Tetragonal RuPt2Ag from first principles

RuPt2Ag was modelled from RuPt2Au (P4/mmm) by replacing Au by Ag.

How was it computed?
We optimised the atoms and lattice with plane-wave r2SCAN in our DFT code, keeping the symmetry. For comparison we relaxed it with PBEsol (our DFT code).

Computing times, on virtual CPUs of a shared AMD EPYC server
Method | k-points | One run
r2SCAN (our DFT code) | 15×15×5 | 44 s on 1 CPU
PBEsol (our DFT code) | 15×15×5 | 21 s on 1 CPU
LAK (VASP) | 15×15×5 | not given
HSE06 (our DFT code) | 12×12×4 | 55 s on 4 CPUs
HISS (our DFT code) | 12×12×4 | 42 s on 4 CPUs
One run is the wall time to compute the 4-atom cell from scratch, at fixed geometry with those k-points, plus any analysis of its bands, orbitals and charges, which differs between methods.

The plasma energy is the unscreened one, from the bands' slopes on the Fermi surface, which was sampled on a fine grid of its own, and not on the k-mesh. It is not the plasmon's energy, which is shifted by transitions between bands. Among metals that have been measured, Drude fits to optical data mostly come within 10% of such values for simple and noble metals. They are up to about 40% lower for transition metals and their compounds, and lower still for strongly correlated ones. The mean over directions is a root mean square. Spin-orbit coupling can matter with Pt: in tests on metals with 5d elements, it lowered the plasma energy by 5% typically and 17% at most. The resistivity is only the part that phonons cause in a perfect, ordered crystal, by the Boltzmann equation with harmonic phonons and no thermal expansion. In tests, half of 74 compounds measured 1.1 to 2 times r2SCAN's value, or 1.2 to 2.1 times PBEsol's, in part from their defects. A quarter measured more, carbides often several times as much, and a few about a third less than was computed. Spin-orbit coupling is left out, and can matter with Pt: in tests with Ta, W, Re, Ir and Pt, leaving it out put the resistivity 4 to 36% low. The mean over directions is the inverse of the mean conductivity, and is near a polycrystal's value.

Where are the atoms?
The crystal is tetragonal (P4/mmm). Its primitive cell in fractional coordinates:
a, b, c = 2.754, 2.754, 8.065 Å; α, β, γ = 90°, 90°, 90°
Ru 0 0 0
Pt 0.5 0.5 0.2295
Pt 0.5 0.5 0.7705
Ag 0 0 0.5

What does the calculation predict?
Formation energy (eV/atom): r2SCAN gives 0.013, PBEsol gives 0.022
Volume per atom (Å³): r2SCAN gives 15.29, PBEsol gives 14.96
Resistivity from phonons at 300 K (mean over directions), in μΩ cm: r2SCAN gives 15.7, PBEsol gives 13.0
Drude plasma energy (mean over directions), in eV: r2SCAN gives 6.14, PBEsol gives 6.19

It has no band gap in r2SCAN, and the states at the Fermi level are mainly Ru d and Pt d. It has none in HSE06 or HISS either.

What is known of its stability?
At 0 K, r2SCAN finds no imaginary vibration in a supercell of 200 atoms.